Relaxed structures from a DFT study of interstitial Ta in AlN (P63mc)

They can include metastable forms and reference structures, such as a clean host or a free molecule. Learned potentials proposed many of the starting structures, and made any amorphous part.

A periodic cell (Al32N32Ta, charge +3, atomic moments summing to 1.4 μB), relaxed in r2SCAN:
65
Lattice="7.7677 2.6908 -4.9791 -1.5535 8.0724 -4.9791 7.7677 2.6908 4.9791" pbc="T T T"
N 4.623 9.885 -8.018
N 7.757 9.845 -7.949
Al 3.089 8.967 -7.404
Al 6.162 8.964 -7.441
N 6.171 8.918 -5.56
N 4.663 6.302 -5.545
N 9.351 8.92 -5.55
N 3.096 8.97 -5.512
N 10.909 11.646 -5.515
N 7.801 6.227 -5.254
Al 7.757 9.689 -5.064
Al 4.706 4.535 -4.981
Al -0.014 7.206 -4.889
Al 3.117 7.19 -4.934
Al 6.203 7.155 -4.904
Al 4.649 9.836 -4.922
Al 10.852 9.866 -4.927
Al 12.425 12.58 -4.933
Al 9.327 7.249 -4.763
Al 7.65 4.421 -4.64
N 7.771 9.742 -3.155
N 13.854 9.933 -3.168
N 1.572 4.442 -3.079
N 4.758 4.547 -3.089
N 3.099 7.17 -3.044
N 6.211 7.196 -2.979
N 12.429 7.193 -3.031
N 4.667 9.884 -3.037
N 10.838 9.885 -3.036
N 10.909 4.489 -2.908
N 9.345 7.192 -2.9
N 7.768 4.475 -2.76
Al 3.273 3.689 -2.596
Al 1.564 6.255 -2.452
Al 4.655 6.308 -2.46
Al 6.21 9.001 -2.458
Al 12.399 8.995 -2.457
Al 6.175 3.549 -2.39
Al 9.37 3.554 -2.393
Al 7.758 6.33 -2.392
Al 10.914 6.297 -2.404
Al 3.156 8.949 -2.419
Al 9.319 9.011 -2.407
Ta 1.346 2.578 -1.587
N 3.058 3.555 -0.56
N 4.6 6.253 -0.581
N 6.216 9.049 -0.575
N 6.133 3.546 -0.535
N 10.918 6.312 -0.525
N 13.994 6.294 -0.533
N 9.304 9.029 -0.526
N 9.352 3.54 -0.395
N 7.734 6.338 -0.396
N 1.524 0.971 -0.275
Al 7.686 4.448 -0.19
Al 6.05 7.281 -0.09
Al 10.973 4.534 -0.038
Al 9.397 7.248 -0.047
Al 4.632 4.489 0.061
Al 3.188 1.744 0.206
Al 9.325 3.442 1.635
Al 7.63 6.361 1.643
N 7.746 4.477 1.784
N 10.846 4.528 1.912
Al 6.218 3.595 2.539

A periodic cell (Al32N32Ta, charge +3, atomic moments summing to 1.4 μB), relaxed in r2SCAN:
65
Lattice="7.7677 2.6908 -4.9791 -1.5535 8.0724 -4.9791 7.7677 2.6908 4.9791" pbc="T T T"
N 4.596 9.772 -8.133
N 7.707 9.896 -8.128
Al 6.273 9.045 -7.38
Al 2.906 9.038 -7.344
N 9.048 8.858 -5.673
N 10.848 11.867 -5.674
N 7.694 6.278 -5.64
N 6.139 8.971 -5.558
N 4.597 6.287 -5.504
N 3.027 8.984 -5.5
Ta 10.778 9.819 -5.54
Al 12.403 12.753 -5.207
Al 7.728 4.517 -5.024
Al 9.239 7.132 -5.008
Al 6.185 7.18 -4.997
Al 4.609 9.867 -4.983
Al 7.669 9.879 -4.951
Al 3.038 7.183 -4.947
Al 12.338 10.757 -3.875
N 1.474 4.47 -3.162
N 13.841 9.906 -3.157
N 4.616 4.422 -3.133
N 7.711 4.46 -3.132
N 10.791 4.512 -3.129
N 6.215 7.177 -3.117
N 9.292 7.202 -3.128
N 12.378 7.155 -3.127
N 4.639 9.889 -3.099
N 7.724 9.877 -3.073
N 10.891 9.914 -3.053
N 3.064 7.172 -2.937
Al 1.408 6.224 -2.613
Al 4.716 6.202 -2.617
Al 7.771 6.257 -2.573
Al 3.043 9.079 -2.599
Al 3.029 3.605 -2.527
Al 6.172 3.567 -2.533
Al 9.279 3.601 -2.522
Al 10.819 6.281 -2.527
Al 6.172 8.958 -2.538
Al 9.283 8.982 -2.521
Al 12.357 8.824 -2.369
N 4.824 6.167 -0.727
N 7.843 6.223 -0.691
N 13.947 6.403 -0.684
N 1.482 0.908 -0.637
N 6.189 3.541 -0.649
N 3.048 3.613 -0.637
N 9.307 3.561 -0.625
N 10.846 6.301 -0.64
N 6.118 8.932 -0.591
N 9.275 8.987 -0.603
Al 6.35 7.078 -0.208
Al 7.747 4.453 -0.072
Al 9.315 7.177 -0.067
Al 7.707 9.89 -0.055
Al 3.002 1.827 -0.02
Al 4.64 4.429 -0.041
Al 10.802 4.534 -0.017
Al 12.371 7.163 -0.02
N 7.708 4.508 1.814
N 10.785 4.506 1.877
Al 6.185 3.623 2.405
Al 7.714 6.266 2.432
Al 9.236 3.608 2.455

A periodic cell (Al32N32Ta, charge +3), relaxed in r2SCAN:
65
Lattice="7.7677 2.6908 -4.9791 -1.5535 8.0724 -4.9791 7.7677 2.6908 4.9791" pbc="T T T"
N 4.624 9.893 -8.015
N 7.763 9.842 -7.949
Al 3.089 8.971 -7.411
Al 6.16 8.975 -7.439
N 6.168 8.912 -5.563
N 9.351 8.902 -5.554
N 4.651 6.303 -5.55
N 3.105 8.972 -5.513
N 10.919 11.637 -5.514
N 7.77 6.205 -5.308
Al 7.76 9.672 -5.066
Al 4.699 4.539 -4.983
Al 6.204 7.144 -4.917
Al -0.003 7.196 -4.88
Al 3.114 7.19 -4.937
Al 4.66 9.84 -4.923
Al 10.847 9.853 -4.926
Al 12.426 12.585 -4.928
Al 9.302 7.196 -4.814
Al 7.608 4.461 -4.629
N 7.771 9.743 -3.169
N 13.833 9.952 -3.171
N 1.567 4.405 -3.052
N 4.763 4.554 -3.092
N 3.093 7.168 -3.046
N 6.207 7.202 -2.983
N 12.422 7.197 -3.038
N 4.67 9.899 -3.037
N 10.83 9.889 -3.037
N 10.916 4.489 -2.881
N 9.339 7.18 -2.928
N 7.766 4.485 -2.758
Al 3.295 3.667 -2.589
Al 4.653 6.312 -2.463
Al 6.214 9.01 -2.466
Al 12.387 8.997 -2.461
Al 6.176 3.556 -2.382
Al 9.363 3.553 -2.384
Al 1.567 6.238 -2.45
Al 7.756 6.34 -2.392
Al 10.907 6.308 -2.406
Al 3.171 8.943 -2.411
Al 9.314 8.997 -2.426
Ta 1.397 2.43 -1.564
N 3.065 3.535 -0.575
N 4.6 6.256 -0.586
N 6.222 9.066 -0.579
N 6.134 3.554 -0.526
N 10.914 6.316 -0.529
N 13.989 6.293 -0.534
N 9.304 9.025 -0.533
N 9.346 3.54 -0.382
N 7.733 6.35 -0.388
N 1.546 0.997 -0.233
Al 7.68 4.462 -0.172
Al 6.042 7.293 -0.093
Al 10.983 4.535 -0.046
Al 9.403 7.247 -0.031
Al 4.621 4.493 0.054
Al 3.243 1.764 0.251
Al 9.329 3.452 1.642
Al 7.614 6.395 1.643
N 7.735 4.537 1.809
N 10.867 4.538 1.891
Al 6.212 3.616 2.539

A periodic cell (Al32N32Ta, charge +1), relaxed in r2SCAN:
65
Lattice="7.7677 2.6908 -4.9791 -1.5535 8.0724 -4.9791 7.7677 2.6908 4.9791" pbc="T T T"
N 4.666 9.876 -8.067
N 7.723 9.912 -8.058
Al 6.21 8.982 -7.457
Al 3.118 8.995 -7.444
Al 9.21 7.122 -5.861
N 7.653 6.226 -5.716
N 9.326 9.065 -5.685
N 4.653 6.294 -5.554
N 3.129 8.995 -5.554
N 6.249 8.952 -5.564
N 10.902 11.795 -5.624
Al 10.86 10.084 -5.099
Al 4.712 4.51 -4.967
Al 7.786 4.518 -4.984
Al 3.135 7.22 -4.957
Al 6.226 7.174 -4.969
Al 4.708 9.84 -4.984
Al 7.785 9.869 -4.97
Al 12.459 12.601 -4.976
Al -0.045 7.231 -4.949
Ta 10.653 7.946 -4.096
N 4.724 4.513 -3.078
N 7.802 4.537 -3.088
N 10.883 4.472 -3.08
N 12.467 7.127 -3.056
N 3.155 7.213 -3.073
N 6.242 7.171 -3.062
N 4.694 9.867 -3.1
N 7.75 9.891 -3.067
N 10.831 9.928 -3.058
N 13.927 9.904 -3.106
N 1.536 4.493 -2.935
Al 3.204 3.555 -2.608
Al 1.549 6.401 -2.604
N 9.348 7.207 -2.571
Al 6.28 3.593 -2.54
Al 9.325 3.615 -2.482
Al 4.681 6.289 -2.486
Al 3.14 9.013 -2.534
Al 6.223 8.969 -2.491
Al 7.781 6.295 -2.406
Al 12.44 8.998 -2.449
Al 10.888 6.17 -2.323
Al 9.224 9.055 -2.318
N 6.342 3.528 -0.655
N 3.187 3.553 -0.714
N 1.56 0.93 -0.59
N 9.36 3.597 -0.589
N 4.617 6.258 -0.562
N 14.015 6.297 -0.583
N 6.213 8.98 -0.597
N 7.726 6.268 -0.48
N 10.914 6.281 -0.439
N 9.307 9.048 -0.434
Al 4.846 4.365 -0.125
Al 9.312 7.2 -0.059
Al 3.114 1.815 0
Al 7.817 4.461 -0.001
Al 10.883 4.486 0.034
Al 6.172 7.198 0.003
N 7.769 4.439 1.868
N 10.885 4.464 1.898
Al 7.641 6.215 2.336
Al 6.24 3.562 2.505
Al 9.325 3.603 2.5

A periodic cell (Al32N32Ta, atomic moments summing to 0.6 μB), relaxed in r2SCAN:
65
Lattice="7.7677 2.6908 -4.9791 -1.5535 8.0724 -4.9791 7.7677 2.6908 4.9791" pbc="T T T"
N 4.694 9.907 -8.051
N 7.713 9.904 -8.008
Al 6.188 8.976 -7.422
Al 3.083 7.346 -5.753
N 3.085 9.163 -5.683
N 4.763 6.223 -5.648
N 7.753 6.271 -5.517
N 6.177 8.97 -5.533
N 9.208 8.954 -5.406
Al 10.84 9.895 -5.365
N 10.85 11.782 -5.429
Al 7.805 4.485 -4.95
Al 4.634 9.867 -4.956
Al -0.006 7.183 -4.931
Al 6.188 7.177 -4.938
Al 9.289 7.165 -4.928
Al 7.692 9.902 -4.917
Al 12.462 12.559 -4.937
Ta 3.095 5.664 -4.05
N 1.425 4.498 -3.052
N 4.761 4.479 -3.055
N 7.785 4.486 -3.066
N 12.426 7.138 -3.053
N 4.635 9.854 -3.063
N 10.872 4.515 -3.045
N 6.233 7.211 -3.041
N 9.304 7.155 -3.048
N 7.702 9.915 -3.047
N 13.98 9.889 -3.049
N 10.845 9.911 -2.793
Al 12.459 8.942 -2.556
Al 9.229 8.956 -2.554
Al 10.853 11.803 -2.61
Al 9.323 3.611 -2.457
Al 7.745 6.263 -2.498
Al 10.862 6.305 -2.452
Al -0.043 3.589 -2.429
Al 3.082 3.635 -2.441
Al 6.253 3.596 -2.441
N 3.08 7.227 -2.359
Al 3.088 9.038 -2.396
Al 6.19 8.984 -2.445
Al 1.416 6.324 -2.323
Al 4.753 6.327 -2.327
N 9.183 8.92 -0.664
N 1.577 0.904 -0.553
N 3.081 3.632 -0.558
N 9.309 3.614 -0.563
N 7.66 6.211 -0.616
N 14.095 6.223 -0.626
N 6.203 8.959 -0.554
N 6.218 3.579 -0.549
N 10.859 6.364 -0.535
N 4.697 6.25 -0.431
Al 9.113 7.112 -0.07
Al 12.62 7.101 -0.071
Al 3.103 1.832 0.027
Al 4.66 4.457 0.04
Al 7.742 4.468 0.037
Al 10.825 4.555 0.049
Al 6.206 7.189 0.063
N 7.752 4.502 1.923
N 10.806 4.557 1.914
Al 6.232 3.568 2.474
Al 9.304 3.619 2.532

A periodic cell (Al32N32Ta, atomic moments summing to 0.5 μB), relaxed in r2SCAN:
65
Lattice="7.7677 2.6908 -4.9791 -1.5535 8.0724 -4.9791 7.7677 2.6908 4.9791" pbc="T T T"
N 4.636 9.745 -8.12
N 7.718 9.88 -8.099
Al 6.19 8.963 -7.492
N 7.749 6.296 -5.606
N 3.079 9.046 -5.618
N 6.211 8.98 -5.61
N 9.293 8.992 -5.609
N 10.84 11.682 -5.604
N 4.601 6.466 -5.323
Al 7.858 4.517 -4.996
Al 6.258 7.243 -4.981
Al 9.34 7.209 -5.018
Al 2.978 7.297 -4.976
Al 4.644 9.922 -5.014
Al 7.745 9.893 -5.029
Al 10.866 9.867 -5.022
Al 12.437 12.413 -4.972
N 1.466 4.538 -3.181
N 4.633 4.483 -3.194
N 7.85 4.538 -3.157
N 10.88 4.541 -3.113
N 2.976 7.245 -3.145
N 6.292 7.197 -3.143
N 9.371 7.214 -3.133
N 4.676 9.823 -3.066
N 13.89 9.76 -3.093
N 7.738 9.887 -3.131
N 10.834 9.907 -3.084
Al 6.291 3.53 -2.854
Al 4.621 6.384 -2.832
Al 3.011 3.582 -2.732
Al 7.823 6.297 -2.562
Al 10.975 6.359 -2.56
Al 0.023 3.627 -2.479
Al 9.336 3.615 -2.525
Al 1.505 6.308 -2.523
Al 6.242 8.934 -2.512
Al 3.072 8.984 -2.506
Al 9.289 8.994 -2.544
Al 10.813 11.707 -2.525
Al 12.271 9.178 -2.183
N 12.595 7.287 -2.15
N 6.427 3.439 -0.981
N 4.594 6.56 -0.961
N 2.902 3.531 -0.856
N 1.577 0.899 -0.651
Ta 4.718 4.522 -0.694
N 7.786 6.299 -0.69
N 9.295 9.008 -0.658
N 9.315 3.597 -0.637
N 10.798 6.273 -0.58
N 6.245 8.937 -0.623
N 14.108 6.167 -0.339
Al 7.727 4.489 -0.168
Al 12.423 7.194 -0.207
Al 10.843 4.496 -0.073
Al 6.177 7.114 -0.149
Al 9.286 7.212 -0.089
Al 3.107 1.879 -0.034
Al 7.746 9.88 -0.039
Al 5.737 5.096 1.353
N 10.817 4.469 1.803
N 7.632 4.479 1.884
Al 9.305 3.589 2.439
Al 6.302 3.366 2.806

A periodic cell (Al32N32Ta, atomic moments summing to 1.9 μB), relaxed in r2SCAN:
65
Lattice="7.7677 2.6908 -4.9791 -1.5535 8.0724 -4.9791 7.7677 2.6908 4.9791" pbc="T T T"
N 4.71 9.943 -8.109
N 7.698 9.877 -7.985
Al 6.154 8.987 -7.417
Al 3.103 7.524 -5.874
N 3.069 9.33 -5.894
N 4.656 6.206 -5.699
N 7.715 6.271 -5.517
N 6.131 8.944 -5.523
N 10.871 11.733 -5.417
N 9.168 8.937 -5.302
Al 10.857 9.859 -5.169
Al 7.76 4.482 -4.952
Al 4.594 9.86 -4.965
Al 12.476 12.574 -4.985
Al 6.107 7.148 -4.914
Al 9.258 7.134 -4.904
Al 0.067 7.173 -4.923
Al 7.636 9.882 -4.887
Ta 3.109 6.135 -3.973
N 10.879 4.432 -3.091
N 7.767 4.5 -3.06
N 12.42 7.108 -3.063
N 4.67 4.541 -3.037
N 1.513 4.557 -3.035
N 9.332 7.128 -3.044
N 6.269 7.19 -2.994
N 4.63 9.837 -3.049
N 7.702 9.912 -3.027
N 14.002 9.9 -3.019
N 10.857 9.94 -2.937
Al 10.84 11.867 -2.777
Al 9.253 8.943 -2.603
Al 12.461 8.922 -2.615
Al 6.23 3.608 -2.455
Al 9.299 3.589 -2.474
Al 10.878 6.22 -2.509
Al 7.794 6.266 -2.451
Al 3.093 8.905 -2.458
Al -0.022 3.599 -2.428
Al 3.076 3.628 -2.446
Al 6.203 8.978 -2.432
Al 1.337 6.295 -2.187
Al 4.853 6.293 -2.18
N 3.093 7.068 -2.148
N 10.862 6.193 -0.657
N 9.304 8.934 -0.704
N 1.553 0.899 -0.559
N 3.059 3.641 -0.557
N 6.227 3.595 -0.559
N 9.275 3.563 -0.581
N 7.771 6.256 -0.559
N 14.008 6.267 -0.598
N 6.25 8.968 -0.547
N 4.772 6.242 -0.318
Al 9.323 7.117 -0.069
Al 12.43 7.09 -0.084
Al 3.1 1.811 -0.014
Al 7.751 4.483 0.04
Al 10.81 4.473 -0.019
Al 4.665 4.429 0.053
Al 6.292 7.209 0.104
N 10.753 4.578 1.842
N 7.739 4.506 1.933
Al 6.212 3.562 2.5
Al 9.29 3.619 2.527

A periodic cell (Al32N32Ta, charge -1), relaxed in r2SCAN:
65
Lattice="7.7677 2.6908 -4.9791 -1.5535 8.0724 -4.9791 7.7677 2.6908 4.9791" pbc="T T T"
N 4.631 9.88 -8.075
N 7.705 9.924 -8.037
Al 6.194 8.99 -7.461
Al 3.176 8.92 -7.385
N 7.684 6.269 -5.655
N 9.295 9.087 -5.663
N 6.213 8.978 -5.57
N 10.727 11.806 -5.589
N 4.655 6.288 -5.528
N 3.182 8.941 -5.541
Al 9.202 7.266 -5.278
Al 7.752 4.536 -4.959
Al 3.093 7.163 -4.977
Al 6.209 7.194 -4.974
Al 4.688 9.89 -4.97
Al 7.74 9.855 -4.96
Al 10.839 9.909 -5.033
Al 12.402 12.604 -4.979
Al 4.675 4.534 -4.866
Al -0.052 7.188 -4.933
N 9.01 7.374 -3.418
Ta 10.849 6.583 -3.21
N 7.788 4.535 -3.079
N 3.093 7.179 -3.108
N 6.214 7.211 -3.089
N 4.682 9.877 -3.084
N 7.758 9.89 -3.06
N 10.847 9.903 -3.142
N 13.905 9.919 -3.069
N 1.448 4.55 -3.015
N 4.741 4.571 -2.933
Al 3.085 3.6 -2.673
Al 3.118 8.971 -2.621
Al 6.274 3.601 -2.521
Al 9.339 3.666 -2.482
Al 1.502 6.344 -2.548
Al 7.804 6.317 -2.474
Al 4.67 6.371 -2.527
Al 9.342 8.943 -2.462
Al 12.353 8.915 -2.477
Al 6.223 8.979 -2.487
Al 11.28 5.475 -1.299
N 6.282 3.558 -0.672
N 4.623 6.434 -0.685
N 3.09 3.636 -0.649
N 7.721 6.3 -0.557
N 6.17 9 -0.587
N 1.464 0.88 -0.535
N 9.326 3.604 -0.523
N 13.973 6.323 -0.531
N 9.278 8.989 -0.547
Al 4.745 4.59 -0.332
Al 3.095 1.755 -0.205
Al 7.738 4.499 0.035
Al 9.361 7.129 -0.049
Al 6.169 7.214 0.026
N 10.912 6.08 0.356
Al 10.752 4.199 0.513
N 4.949 4.709 1.489
N 3.119 1.636 1.689
N 7.737 4.469 1.919
N 10.84 4.333 2.301
Al 7.675 6.282 2.433
Al 6.048 3.612 2.508
Al 9.183 3.532 2.615

A periodic cell (Al32N32Ta, charge -1, atomic moments summing to 1.1 μB), relaxed in r2SCAN:
65
Lattice="7.7677 2.6908 -4.9791 -1.5535 8.0724 -4.9791 7.7677 2.6908 4.9791" pbc="T T T"
N 4.628 9.887 -8.073
N 7.711 9.918 -8.041
Al 6.199 9.013 -7.461
Al 3.158 8.941 -7.39
N 9.29 9.081 -5.656
N 4.643 6.269 -5.57
N 7.688 6.269 -5.643
N 6.198 8.973 -5.573
N 10.72 11.799 -5.586
N 3.169 8.939 -5.547
Al 9.206 7.256 -5.224
Al 7.76 4.528 -4.957
Al 3.09 7.155 -4.991
Al 6.203 7.189 -4.974
Al 4.67 9.892 -4.967
Al 7.726 9.851 -4.966
Al 10.836 9.907 -5.027
Al 12.407 12.597 -4.979
Al -0.037 7.182 -4.939
Al 4.703 4.539 -4.837
N 9.043 7.42 -3.363
Ta 10.852 6.492 -3.257
N 7.784 4.534 -3.074
N 3.105 7.146 -3.119
N 6.215 7.197 -3.09
N 4.703 9.859 -3.092
N 7.733 9.914 -3.071
N 10.853 9.903 -3.12
N 13.947 9.962 -3.083
N 1.451 4.545 -3.035
N 4.741 4.567 -2.947
Al 3.086 3.604 -2.669
Al 3.141 8.946 -2.649
Al 6.265 3.609 -2.505
Al 9.327 3.656 -2.476
Al 1.505 6.336 -2.543
Al 7.821 6.324 -2.482
Al 4.675 6.355 -2.509
Al 6.224 8.97 -2.491
Al 9.287 9.019 -2.491
Al 12.425 9.022 -2.508
Al 11.374 5.439 -1.339
N 3.077 3.644 -0.695
N 6.259 3.565 -0.652
N 4.623 6.424 -0.669
N 7.73 6.294 -0.567
N 6.178 8.998 -0.593
N 9.293 8.959 -0.584
N 1.48 0.879 -0.536
N 9.296 3.595 -0.528
N 13.971 6.317 -0.532
Al 4.724 4.573 -0.254
Al 3.103 1.766 -0.158
Al 7.72 4.499 0.045
Al 9.335 7.124 -0.008
Al 6.181 7.212 0.013
N 10.922 6.1 0.302
Al 10.717 4.205 0.491
N 4.927 4.787 1.565
N 3.111 1.563 1.723
N 7.721 4.479 1.924
N 10.828 4.341 2.265
Al 7.685 6.284 2.443
Al 6.006 3.599 2.497
Al 9.17 3.554 2.613

A periodic cell (Al32N32Ta, charge +3, atomic moments summing to 1.4 μB), relaxed in r2SCAN:
65
Lattice="7.7677 2.6908 -4.9791 -1.5535 8.0724 -4.9791 7.7677 2.6908 4.9791" pbc="T T T"
N 4.842 9.951 -8.16
N 7.781 9.863 -8.092
Al 6.275 8.938 -7.471
N 7.794 6.247 -5.634
N 6.255 8.912 -5.577
N 9.325 8.9 -5.633
N 4.665 6.256 -5.545
N 3.114 9.016 -5.523
N 10.871 11.631 -5.408
Al 10.874 9.725 -5.083
Al 12.536 12.567 -5.078
Al 7.787 4.484 -5.046
Al 6.25 7.121 -4.999
Al 9.317 7.129 -5.018
Al 3.111 7.157 -4.99
Al 7.799 9.818 -5
Al 4.798 9.733 -4.837
N 1.447 4.528 -3.16
N 7.863 4.524 -3.156
N 10.892 9.59 -3.163
N 4.654 4.4 -3.064
N 6.236 7.129 -3.112
N 9.334 7.121 -3.13
N 3.119 7.157 -3.071
N 7.794 9.836 -3.109
N 13.944 9.848 -3.098
N 10.889 4.444 -2.995
N 12.444 7.123 -3.046
N 4.689 9.814 -2.995
Ta 10.869 11.568 -3.025
Al 2.939 3.664 -2.689
Al 6.369 3.664 -2.696
Al 9.314 3.542 -2.492
Al 1.533 6.281 -2.538
Al 4.687 6.252 -2.528
Al 7.791 6.268 -2.517
Al 10.869 6.265 -2.486
Al 6.271 8.904 -2.493
Al 9.3 8.888 -2.502
Al 3.125 8.925 -2.432
Al 12.466 8.903 -2.443
Al 4.662 2.617 -1.359
N 1.535 0.851 -0.621
N 3.191 3.499 -0.642
N 6.134 3.491 -0.647
N 9.263 3.527 -0.626
N 7.749 6.227 -0.625
N 4.691 6.254 -0.642
N 10.85 6.288 -0.605
N 13.986 6.283 -0.594
N 6.258 8.918 -0.625
N 9.336 8.966 -0.622
Al 10.758 4.501 -0.11
Al 9.275 7.178 -0.064
Al 7.745 4.448 -0.027
Al 12.415 7.144 -0.031
Al 6.223 7.155 -0.016
Al 7.776 9.827 -0.021
Al 2.986 1.667 0.142
Al 4.674 4.592 0.113
N 10.679 4.574 1.784
N 7.718 4.45 1.856
Al 7.728 6.253 2.438
Al 9.26 3.55 2.466
Al 6.22 3.553 2.503

A periodic cell (Al32N32Ta, atomic moments summing to 0.5 μB), relaxed in r2SCAN:
65
Lattice="7.7677 2.6908 -4.9791 -1.5535 8.0724 -4.9791 7.7677 2.6908 4.9791" pbc="T T T"
N 4.635 9.889 -8.063
N 7.712 9.912 -8.05
Al 6.205 8.991 -7.464
Al 3.144 8.921 -7.444
N 7.681 6.263 -5.626
N 3.158 8.941 -5.607
N 6.202 8.975 -5.586
N 9.29 9.061 -5.628
N 4.641 6.303 -5.542
N 10.758 11.802 -5.545
Al 9.213 7.244 -5.191
Al 7.709 4.505 -4.99
Al -0.035 7.174 -4.951
Al 3.076 7.189 -4.981
Al 6.2 7.213 -4.982
Al 4.662 9.867 -5
Al 7.722 9.859 -4.981
Al 10.825 9.911 -4.991
Al 12.443 12.555 -4.942
Al 4.722 4.711 -4.624
N 9.116 7.313 -3.309
N 7.762 4.517 -3.104
Ta 10.871 6.251 -3.148
N 3.089 7.201 -3.094
N 6.207 7.205 -3.094
N 4.677 9.859 -3.117
N 7.731 9.867 -3.094
N 10.846 9.866 -3.103
N 13.93 9.917 -3.074
N 1.444 4.551 -3.027
N 4.755 4.616 -2.789
Al 3.073 3.618 -2.658
Al 3.051 9.029 -2.621
Al 6.278 3.594 -2.459
Al 9.339 3.662 -2.485
Al 1.505 6.339 -2.526
Al 7.783 6.307 -2.487
Al 6.207 8.973 -2.5
Al 9.29 8.971 -2.498
Al 12.399 8.96 -2.504
Al 4.657 6.434 -2.442
Al 11.893 5.65 -1.107
N 3.053 3.618 -0.666
N 1.394 0.845 -0.619
N 6.248 3.564 -0.618
N 7.742 6.298 -0.577
N 13.8 6.304 -0.569
N 4.622 6.443 -0.615
N 6.182 8.991 -0.598
N 9.299 8.966 -0.588
N 9.272 3.585 -0.544
Al 3.047 1.712 -0.346
Al 4.689 4.582 -0.307
Al 7.727 4.504 0.008
Al 9.369 7.134 -0.026
Al 6.195 7.214 0.025
Al 10.688 4.322 0.363
N 10.999 6.214 0.365
N 3.055 1.543 1.521
N 4.825 4.672 1.56
N 7.723 4.492 1.892
N 10.808 4.347 2.197
Al 6.114 3.612 2.376
Al 9.173 3.52 2.535
Al 7.695 6.295 2.454

A periodic cell (Al78N78Ta, charge +3, atomic moments summing to 1.4 μB), relaxed in r2SCAN:
157
Lattice="10.8748 2.6908 4.9791 6.2141 5.3816 -9.9581 -1.5535 8.0724 9.9581" pbc="T T T"
Al 7.788 6.27 -7.397
N 4.653 6.296 -5.524
N 7.785 6.278 -5.506
N 10.896 6.261 -5.48
Al 4.745 4.516 -5.008
Al 6.223 7.192 -4.964
Al 9.339 7.167 -4.923
Al 12.44 7.179 -4.931
N 4.789 4.55 -3.115
N 7.789 4.481 -3.074
N 6.222 7.204 -3.072
N 15.557 7.187 -3.059
N 7.772 9.874 -3.063
N 10.884 9.886 -3.06
N 13.99 9.869 -3.066
N 9.33 7.181 -3.006
N 12.436 7.183 -3.006
Al 3.31 3.701 -2.625
Al 6.27 3.578 -2.471
Al 4.687 6.327 -2.479
Al 7.746 6.273 -2.508
Al 10.877 6.308 -2.454
Al 14.016 6.288 -2.505
Al 6.22 8.985 -2.476
Al 9.325 9.008 -2.496
Al 12.432 9.005 -2.479
Al 15.507 8.964 -2.417
N 3.072 3.559 -0.616
N 6.192 3.574 -0.577
N 4.642 6.264 -0.586
N 7.71 6.258 -0.617
N 14.039 6.303 -0.595
N 6.218 8.975 -0.575
N 9.303 9.042 -0.608
N 12.43 9.002 -0.578
N 4.676 11.679 -0.579
N 7.753 11.702 -0.58
N 10.869 11.671 -0.569
N 13.969 11.657 -0.567
N 1.54 0.966 -0.375
N 10.853 6.323 -0.433
Al 10.793 4.434 -0.192
Al 12.529 7.239 -0.084
Al 9.148 7.284 -0.117
Al 4.663 4.485 0.021
Al 7.735 4.479 0.01
Al 3.115 7.187 0.014
Al 6.181 7.181 0.009
Al 4.67 9.876 0.009
Al 7.746 9.912 0.018
Al 10.868 9.889 0.017
Al 13.981 9.887 0.037
Al 6.213 12.578 0.041
Al 9.324 12.553 0.036
Al 12.42 12.554 0.03
Al 1.558 4.57 0.148
Al 3.199 1.741 0.169
Al 10.743 6.365 1.615
N 10.854 4.471 1.757
N 9.204 7.245 1.794
N 4.66 4.474 1.911
N 7.775 4.485 1.907
N 12.462 7.131 1.866
N 3.119 7.172 1.906
N 6.199 7.175 1.903
N 13.969 9.85 1.934
N 4.673 9.876 1.903
N 7.767 9.89 1.918
N 10.877 9.852 1.92
N 15.519 12.543 1.925
N 6.234 12.566 1.94
N 9.333 12.559 1.938
N 12.424 12.552 1.934
N 3.147 1.794 2.013
N 1.584 4.476 1.985
N -0.013 1.779 2.06
Al 6.219 3.58 2.514
Al 9.307 3.577 2.513
Al 1.594 6.275 2.512
Al 4.666 6.274 2.505
Al 7.741 6.28 2.493
Al 3.149 8.959 2.486
Al 6.221 8.972 2.493
Al 9.307 8.99 2.503
Al 12.417 8.97 2.526
Al 4.687 11.659 2.499
Al 7.782 11.669 2.532
Al 10.877 11.654 2.531
Al 13.972 11.656 2.521
Al 12.433 14.342 2.527
Al 3.137 3.586 2.575
Al 9.359 14.333 2.578
Ta 12.254 5.266 3.336
N 0.003 3.608 4.43
N 6.218 3.58 4.415
N 9.308 3.576 4.409
N 1.61 6.245 4.383
N 4.679 6.273 4.401
N 7.786 6.272 4.384
N 9.341 8.941 4.401
N 3.152 8.956 4.388
N 6.232 8.96 4.392
N 12.427 8.97 4.421
N 4.696 11.65 4.393
N 7.801 11.656 4.439
N 10.879 11.65 4.447
N 13.984 11.666 4.42
N 12.432 14.343 4.438
N 3.131 3.574 4.455
N 10.923 6.223 4.582
Al 1.67 9.911 4.892
Al 1.575 4.463 5.009
Al 4.677 4.491 5.009
Al 7.756 4.488 4.995
Al 3.137 7.165 4.995
Al 6.231 7.171 4.989
Al 9.329 7.152 4.997
Al 7.779 9.847 4.982
Al 4.7 9.86 4.99
Al 10.868 9.861 5.015
Al 6.239 12.549 4.995
Al 12.434 12.549 5.016
Al 13.988 15.235 5
Al 9.34 12.547 5.052
Al 10.746 4.406 5.218
N -0.003 7.042 6.779
N 1.538 9.914 6.841
N 3.098 7.192 6.892
N 6.217 7.173 6.888
N 9.324 7.156 6.892
N 7.763 9.848 6.876
N 10.881 9.847 6.937
N 4.652 9.866 6.893
N 12.438 12.547 6.943
N 9.347 12.555 7.018
Al 1.565 6.271 7.486
Al 4.663 6.294 7.49
Al 7.765 6.279 7.492
Al 10.871 6.289 7.524
Al 9.295 8.938 7.459
Al 3.114 8.963 7.503
Al 6.21 8.955 7.483
Al 7.745 11.625 7.454
Al 10.91 11.628 7.504
N 9.277 8.931 9.348
N 7.709 11.621 9.347
N 3.114 8.969 9.395
N 6.202 8.958 9.384
N 10.906 11.612 9.525
Al 10.88 9.661 9.854
Al 9.301 7.15 9.988
Al 7.745 9.836 9.975
Al 4.672 9.857 9.994
Al 10.887 11.503 11.569
N 4.67 9.859 11.895
N 7.773 9.868 11.876
Al 9.31 8.947 12.466
